Crystal record: HfTi3Si2Ge2 (Pm)

The starting structure is that of TiSi (Pmm2), with 1/2 of the Si replaced by Ge and 1/4 of the Ti replaced by Hf in one ordered arrangement.

How was it computed?
PBEsol: plane-wave DFT (GPAW), gave the structure
PET-OMAD-S: machine-learned potential, relaxed for itself
PW91: plane-wave DFT (VASP), relaxed for itself

Computing times, on virtual CPUs of a shared server
Method | k-points | One run
PBEsol (GPAW) | 7×9×5 | 4.5 min on 2 CPUs
PW91 (VASP) | 7×9×5 | not given
r2SCAN (VASP) | 7×9×5 | not given
PET-OMAD-S | n/a | under 1 s on 1 CPU
One run is the wall time to compute the 8-atom cell from scratch, at fixed geometry with those k-points, plus any analysis of its bands, orbitals and charges, which differs between methods.

The density of states is a broadened average over interpolated bands, and can be 20% or more from the value at the Fermi level itself. The k-mesh alone can make changes of about 3% in the density of states, so its trend here is hardly resolved.

Where are the atoms?
The crystal is monoclinic, Pm (No. 6), with a = 5.101 Å, b = 3.706 Å, c = 6.647 Å, β = 90.4°. Its sites are Si 1a (0.348, 0, 0.308), 1b (0.858, 1/2, 0.700); Ti 1a (0.828, 0, 0.430), 1b (0.328, 1/2, 0.571), 1a (0.069, 0, 0.923); Ge 1a (0.546, 0, 0.785), 1b (0.051, 1/2, 0.207); Hf 1b (0.567, 1/2, 0.076).

What does the calculation predict?
Property | PBEsol | PET-OMAD-S | PW91
Formation energy (eV/atom) | −0.746 | −0.756 | −0.646
Volume per atom (Å³) | 15.70 | 15.64 | 16.25
Bulk modulus (GPa) | n/a | 137 | n/a
Density of states at E_F (states/eV per atom) | 0.28 | n/a | 0.31
Highest phonon at Γ (cm⁻¹) | n/a | 391 | n/a

It has no band gap in PBEsol, and the states at the Fermi level are mainly Ti d.

What is known of its stability?
At 0 K, local-orbital PBE in the program CP2K finds no imaginary vibration at the zone centre.